Relaxed structures: Zr2TiSe6

In Zr2TiSe6, every Zr atom was replaced by Mo or Sn. Each began in the structure of Zr2TiSe6, and the atoms and the lattice relaxed within its symmetry.

Zr2TiSe6 (P-31m), relaxed in r2SCAN+rVV10 (VASP):
{"group": "P-31m", "cell": {"a": 6.441, "c": 6.15}, "sites": [["Se", "6k", 0, 0.3211, 0.7479], ["Ti", "1a", 0, 0, 0], ["Zr", "2c", "1/3", "2/3", 0]]}

Zr2TiSe6 (P-31m), relaxed in rev-vdW-DF2 (VASP):
{"group": "P-31m", "cell": {"a": 6.391, "c": 6.082}, "sites": [["Se", "6k", 0, 0.3213, 0.7405], ["Ti", "1a", 0, 0, 0], ["Zr", "2c", "1/3", "2/3", 0]]}

Zr2TiSe6 (P-31m), relaxed in SCAN+rVV10 (VASP):
{"group": "P-31m", "cell": {"a": 6.437, "c": 6.157}, "sites": [["Se", "6k", 0, 0.321, 0.7484], ["Ti", "1a", 0, 0, 0], ["Zr", "2c", "1/3", "2/3", 0]]}

Mo2TiSe6 (P-31m), unstable to distortion according to a learned potential, relaxed in rev-vdW-DF2 (VASP):
{"group": "P-31m", "cell": {"a": 5.83, "c": 6.286}, "sites": [["Mo", "2c", "1/3", "2/3", 0], ["Se", "6k", 0, 0.3297, 0.737], ["Ti", "1a", 0, 0, 0]]}

Mo2TiSe6 (P-31m), unstable to distortion according to a learned potential, relaxed in SCAN+rVV10 (VASP):
{"group": "P-31m", "cell": {"a": 5.826, "c": 6.41}, "sites": [["Mo", "2c", "1/3", "2/3", 0], ["Se", "6k", 0, 0.3299, 0.7448], ["Ti", "1a", 0, 0, 0]]}

Sn2TiSe6 (P-31m), relaxed in r2SCAN+rVV10 (VASP):
{"group": "P-31m", "cell": {"a": 6.543, "c": 6.149}, "sites": [["Se", "6k", 0, 0.3204, 0.7493], ["Sn", "2c", "1/3", "2/3", 0], ["Ti", "1a", 0, 0, 0]]}

Sn2TiSe6 (P-31m), relaxed in rev-vdW-DF2 (VASP):
{"group": "P-31m", "cell": {"a": 6.623, "c": 5.888}, "sites": [["Se", "6k", 0, 0.3145, 0.7372], ["Sn", "2c", "1/3", "2/3", 0], ["Ti", "1a", 0, 0, 0]]}

Sn2TiSe6 (P-31m), relaxed in SCAN+rVV10 (VASP):
{"group": "P-31m", "cell": {"a": 6.544, "c": 6.144}, "sites": [["Se", "6k", 0, 0.3196, 0.7495], ["Sn", "2c", "1/3", "2/3", 0], ["Ti", "1a", 0, 0, 0]]}

Mo2TiSe6 (P-31m), held on the lattice of Zr2TiSe6, spin-polarized, relaxed in r2SCAN+rVV10 (VASP):
{"group": "P-31m", "cell": {"a": 6.441, "c": 6.15}, "sites": [["Mo", "2c", "1/3", "2/3", 0], ["Se", "6k", 0, 0.3331, 0.7586], ["Ti", "1a", 0, 0, 0]]}

Mo2TiSe6 (P-31m), held on the lattice of Zr2TiSe6, spin-polarized, relaxed in rev-vdW-DF2 (VASP):
{"group": "P-31m", "cell": {"a": 6.391, "c": 6.082}, "sites": [["Mo", "2c", "1/3", "2/3", 0], ["Se", "6k", 0, 0.333, 0.75], ["Ti", "1a", 0, 0, 0]]}

Mo2TiSe6 (P-31m), held on the lattice of Zr2TiSe6, spin-polarized, relaxed in SCAN+rVV10 (VASP):
{"group": "P-31m", "cell": {"a": 6.437, "c": 6.157}, "sites": [["Mo", "2c", "1/3", "2/3", 0], ["Se", "6k", 0, 0.3333, 0.7594], ["Ti", "1a", 0, 0, 0]]}
